MgHfZn2 (Fm-3m)

This crystal was modelled from MgTiZn2 (Fm-3m) by replacing Ti by Hf.

r2SCAN: meta-GGA DFT (our DFT code), gave the structure
HSE06: hybrid DFT (our DFT code), relaxed for itself

Computing times, on virtual CPUs of a shared AMD EPYC server
Method | k-points | One run
r2SCAN (our DFT code) | 11×11×11 | 24 s on 1 CPU
TPSS (VASP) | 11×11×11 | not given
HSE06 (our DFT code) | 9×9×9 | 27 s on 6 CPUs
HSE12 (our DFT code) | 9×9×9 | 26 s on 6 CPUs
One run is the wall time to compute the 4-atom cell from scratch, at fixed geometry with those k-points, plus any analysis of its bands, orbitals and charges, which differs between methods.

The plasma energy is the unscreened one, from the bands' slopes on the Fermi surface, which was sampled on a fine grid of its own, and not on the k-mesh. It is not the plasmon's energy, which is shifted by transitions between bands. Among metals that have been measured, Drude fits to optical data mostly come within 10% of such values for simple and noble metals. They are up to about 40% lower for transition metals and their compounds, and lower still for strongly correlated ones. Spin-orbit coupling can matter with Hf: in tests on metals with 5d elements, it lowered the plasma energy by 5% typically and 17% at most. The resistivity is only the part that phonons cause in a perfect, ordered crystal, by the Boltzmann equation with harmonic phonons and no thermal expansion. In tests, half of 74 compounds measured 1.1 to 2 times r2SCAN's value, or 1.2 to 2.1 times PBEsol's, in part from their defects. A quarter measured more, carbides often several times as much, and a few about a third less than was computed. Spin-orbit coupling is left out, and can matter with Hf: in tests with Ta, W, Re, Ir and Pt, leaving it out put the resistivity 4 to 36% low. HSE06 tends to make a metal's bands too wide and its moments too large, so a GGA is often nearer to measurement.

data_MgHfZn2
_symmetry_space_group_name_H-M 'Fm-3m'
_symmetry_Int_Tables_number 225
_cell_length_a 6.494
_cell_length_b 6.494
_cell_length_c 6.494
_cell_angle_alpha 90
_cell_angle_beta 90
_cell_angle_gamma 90
loop_
_atom_site_label
_atom_site_fract_x
_atom_site_fract_y
_atom_site_fract_z
Mg1 0 0 0
Hf1 0 0 0.5
Zn1 0.25 0.25 0.25

At 0 K, r2SCAN finds no imaginary vibration in a supercell of 256 atoms.

Method | Formation energy (eV/atom) | Volume per atom (Å³) | Resistivity from phonons at 300 K (mean over directions), in μΩ cm | Drude plasma energy (mean over directions), in eV
r2SCAN | −0.148 | 17.12 | 12.6 | 4.43
HSE06 | −0.107 | 17.53 | n/a | n/a

It has no band gap in r2SCAN, and the states at the Fermi level are mainly Hf d. It has none in HSE06 or HSE12 either.